Relaxed structures: Ti3Pt

In Ti3Pt, every Ti atom was replaced by V or Mo. Each began in the structure of Ti3Pt, and the atoms and the lattice relaxed within its symmetry.

V3Pt (Pm-3n), relaxed in PBE (VASP):
{"group": "Pm-3n", "cell": {"a": 4.811}, "sites": [["Pt", "2a", 0, 0, 0], ["V", "6d", 0, 0.25, 0.5]]}

V3Pt (Pm-3n), held on the lattice of Ti3Pt, spin-polarized, relaxed in PBE (VASP):
{"group": "Pm-3n", "cell": {"a": 5.042}, "sites": [["Pt", "2a", 0, 0, 0], ["V", "6d", 0, 0.25, 0.5]]}
